Crystal record: VMn2Sn (P4/mmm)

This crystal was derived from VMn2Si (P4/mmm) by replacing Si by Sn.

How was it computed?
PBEsol: plane-wave DFT (VASP), gave the structure
SevenNet-0: machine-learned potential, relaxed for itself

Computing times, on virtual CPUs of a shared Intel Xeon server
Method | k-points | One run
PBEsol (VASP) | 9×9×13 | not given
TM (VASP) | 9×9×13 | not given
r2SCAN (VASP) | 9×9×13 | not given
RPA@PBEsol (VASP) | n/a | not given
SevenNet-0 | n/a | under 1 s on 1 CPU
PBEsol+DMFT (w2dynamics) | 18×14×14 | 9 min on 8 CPUs
One run is the wall time to compute the 4-atom cell from scratch, at fixed geometry with those k-points, plus any analysis of its bands, orbitals and charges, which differs between methods. The RPA's time for a cell covers about twenty starts of its program, on the primitive cell and several k-meshes, which count as one run. DMFT's k-points and times are for primitive cells, which can have fewer atoms, and one run covers its bands and all the iterations of its loop.

The formation energy's elemental references include antiferromagnetic fcc Mn. Bulk VMn2Sn was computed with parallel spins. At its relaxed geometry under PBEsol, one antiparallel start ends about 50 meV per magnetic atom higher, and no other order was tried.

Where are the atoms?
The crystal is tetragonal, P4/mmm (No. 123), with a = 4.002 Å, c = 3.439 Å. Its sites are Sn 1c (1/2, 1/2, 0); V 1a (0, 0, 0); Mn 2e (0, 1/2, 1/2).

What is known of its stability?
At 0 K, SevenNet-0 finds it unstable, with imaginary vibration in a supercell of 64 atoms (down to 50i cm⁻¹). The RPA's numerical error is about 5 meV per atom in a crystal with a clear gap and 15 in one without (40 in a magnetic metal), or at times three times that, so it doesn't resolve smaller differences. Its formation energies count from magnetic elements whose own energies can be 0.1 to 0.2 eV per atom off. In RPA@PBEsol (VASP), at the PBEsol geometry and so with some strain energy, this crystal's formation energy from the elements is −0.037 eV/atom.

What does the calculation predict?
Property | Method and value
Formation energy (eV/atom) | SevenNet-0 gives 0.004
Volume per atom (Å³) | SevenNet-0 gives 14.30
Bulk modulus (GPa) | SevenNet-0 gives 119

Dynamical mean-field theory (PBEsol+DMFT in w2dynamics; U = 6 eV and J = 0.76 eV on Mn d; U = 4.9 eV and J = 0.64 eV on V d) describes the paramagnet at 600 K. Such results depend on U and J. The paramagnet is a metal whose quasiparticles are damped, so its mass enhancement is rough. It has a mass enhancement of 3.1 and unscreened d moments of up to 1.5 μB.